Relaxed structures: Nb2Sn2S7Se

One point defect at a time was put into Nb2Sn2S7Se: S vacancy (site 6 of 7); Nb vacancy (next to 3 S and 3 Se); S-on-Sn antisite (site 2 of 2). The perfect cell has 36 atoms. Its lattice was held, and the atoms relaxed.

Nb2Sn2S7Se (P3m1), relaxed in r2SCAN+D3(BJ):
{"group": "P3m1", "cell": {"a": 3.537, "c": 23.829}, "sites": [["Nb", "1a", 0, 0, 0.2586], ["Nb", "1a", 0, 0, 0.4988], ["S", "1b", "1/3", "2/3", 0.0638], ["S", "1b", "1/3", "2/3", 0.3188], ["S", "1b", "1/3", "2/3", 0.5597], ["S", "1b", "1/3", "2/3", 0.8081], ["S", "1c", "2/3", "1/3", 0.4377], ["S", "1c", "2/3", "1/3", 0.6818], ["S", "1c", "2/3", "1/3", 0.9375], ["Se", "1c", "2/3", "1/3", 0.1898], ["Sn", "1a", 0, 0, 0.0005], ["Sn", "1a", 0, 0, 0.7449]]}

A neutral S vacancy (site 6 of 7) in Nb2Sn2S7Se (P3m1), 36-atom cell, relaxed in r2SCAN+D3(BJ):
{"group": "P31m", "cell": {"a": 6.127, "c": 23.829}, "sites": [["Nb", "3c", 0, 0.3313, 0.4989], ["Nb", "3c", 0, 0.3995, 0.2555], ["S", "1a", 0, 0, 0.0632], ["S", "1a", 0, 0, 0.5602], ["S", "1a", 0, 0, 0.8083], ["S", "2b", "1/3", "2/3", 0.0639], ["S", "2b", "1/3", "2/3", 0.3215], ["S", "2b", "1/3", "2/3", 0.5596], ["S", "2b", "1/3", "2/3", 0.8083], ["S", "3c", 0, 0.6665, 0.9373], ["S", "3c", 0, 0.6666, 0.682], ["S", "3c", 0, 0.6671, 0.4376], ["Se", "3c", 0, 0.6993, 0.191], ["Sn", "3c", 0, 0.3333, 0.745], ["Sn", "3c", 0, 0.3338, 0.0003]]}

A neutral S vacancy (site 6 of 7) in Nb2Sn2S7Se (P3m1), 36-atom cell, relaxed in rVV10:
{"group": "P31m", "cell": {"a": 6.232, "c": 23.702}, "sites": [["Nb", "3c", 0, 0.3311, 0.4996], ["Nb", "3c", 0, 0.4009, 0.2555], ["S", "1a", 0, 0, 0.0642], ["S", "1a", 0, 0, 0.5617], ["S", "1a", 0, 0, 0.8102], ["S", "2b", "1/3", "2/3", 0.0651], ["S", "2b", "1/3", "2/3", 0.3225], ["S", "2b", "1/3", "2/3", 0.561], ["S", "2b", "1/3", "2/3", 0.8102], ["S", "3c", 0, 0.6666, 0.9349], ["S", "3c", 0, 0.6666, 0.6805], ["S", "3c", 0, 0.6673, 0.4375], ["Se", "3c", 0, 0.6998, 0.1896], ["Sn", "3c", 0, 0.3333, 0.7452], ["Sn", "3c", 0, 0.3339, 0.9996]]}

A neutral Nb vacancy (next to 3 S and 3 Se) in Nb2Sn2S7Se (P3m1), 36-atom cell, relaxed in r2SCAN+D3(BJ):
{"group": "P31m", "cell": {"a": 6.127, "c": 23.829}, "sites": [["Nb", "1a", 0, 0, 0.5014], ["Nb", "2b", "1/3", "2/3", 0.2729], ["Nb", "2b", "1/3", "2/3", 0.5011], ["S", "3c", 0, 0.333, 0.4403], ["S", "3c", 0, 0.3334, 0.6806], ["S", "3c", 0, 0.3352, 0.9311], ["S", "3c", 0, 0.6665, 0.5621], ["S", "3c", 0, 0.6667, 0.8066], ["S", "3c", 0, 0.6694, 0.0572], ["S", "3c", 0, 0.67, 0.3221], ["Se", "3c", 0, 0.4213, 0.193], ["Sn", "1a", 0, 0, 0.7436], ["Sn", "1a", 0, 0, 0.9933], ["Sn", "2b", "1/3", "2/3", 0.7437], ["Sn", "2b", "1/3", "2/3", 0.9946]]}

A neutral Nb vacancy (next to 3 S and 3 Se) in Nb2Sn2S7Se (P3m1), 36-atom cell, relaxed in rVV10:
{"group": "P31m", "cell": {"a": 6.232, "c": 23.702}, "sites": [["Nb", "1a", 0, 0, 0.5017], ["Nb", "2b", "1/3", "2/3", 0.2723], ["Nb", "2b", "1/3", "2/3", 0.5012], ["S", "3c", 0, 0.3329, 0.4396], ["S", "3c", 0, 0.3335, 0.6794], ["S", "3c", 0, 0.3364, 0.9298], ["S", "3c", 0, 0.6665, 0.563], ["S", "3c", 0, 0.6669, 0.8089], ["S", "3c", 0, 0.6709, 0.0593], ["S", "3c", 0, 0.6709, 0.3214], ["Se", "3c", 0, 0.4135, 0.191], ["Sn", "1a", 0, 0, 0.7441], ["Sn", "1a", 0, 0, 0.993], ["Sn", "2b", "1/3", "2/3", 0.7442], ["Sn", "2b", "1/3", "2/3", 0.9953]]}

A neutral S-on-Sn antisite (site 2 of 2) in Nb2Sn2S7Se (P3m1), 36-atom cell, relaxed in r2SCAN+D3(BJ):
{"group": "P31m", "cell": {"a": 6.127, "c": 23.829}, "sites": [["Nb", "1a", 0, 0, 0.2587], ["Nb", "1a", 0, 0, 0.5], ["Nb", "2b", "1/3", "2/3", 0.2588], ["Nb", "2b", "1/3", "2/3", 0.4995], ["S", "1a", 0, 0, 0.7447], ["S", "3c", 0, 0.3164, 0.6838], ["S", "3c", 0, 0.3328, 0.4386], ["S", "3c", 0, 0.334, 0.9361], ["S", "3c", 0, 0.6659, 0.5607], ["S", "3c", 0, 0.6667, 0.3189], ["S", "3c", 0, 0.6671, 0.0626], ["S", "3c", 0, 0.6825, 0.8065], ["Se", "3c", 0, 0.3334, 0.1899], ["Sn", "1a", 0, 0, 0.999], ["Sn", "2b", "1/3", "2/3", 0.7454], ["Sn", "2b", "1/3", "2/3", 0.9993]]}

A neutral S-on-Sn antisite (site 2 of 2) in Nb2Sn2S7Se (P3m1), 36-atom cell, relaxed in rVV10:
{"group": "P31m", "cell": {"a": 6.232, "c": 23.702}, "sites": [["Nb", "1a", 0, 0, 0.2582], ["Nb", "1a", 0, 0, 0.5006], ["Nb", "2b", "1/3", "2/3", 0.2583], ["Nb", "2b", "1/3", "2/3", 0.5002], ["S", "1a", 0, 0, 0.7451], ["S", "3c", 0, 0.317, 0.6824], ["S", "3c", 0, 0.3328, 0.4383], ["S", "3c", 0, 0.3346, 0.9341], ["S", "3c", 0, 0.6658, 0.5621], ["S", "3c", 0, 0.6667, 0.3191], ["S", "3c", 0, 0.6675, 0.0641], ["S", "3c", 0, 0.6823, 0.8089], ["Se", "3c", 0, 0.3334, 0.1878], ["Sn", "1a", 0, 0, 0.9985], ["Sn", "2b", "1/3", "2/3", 0.7459], ["Sn", "2b", "1/3", "2/3", 0.9991]]}
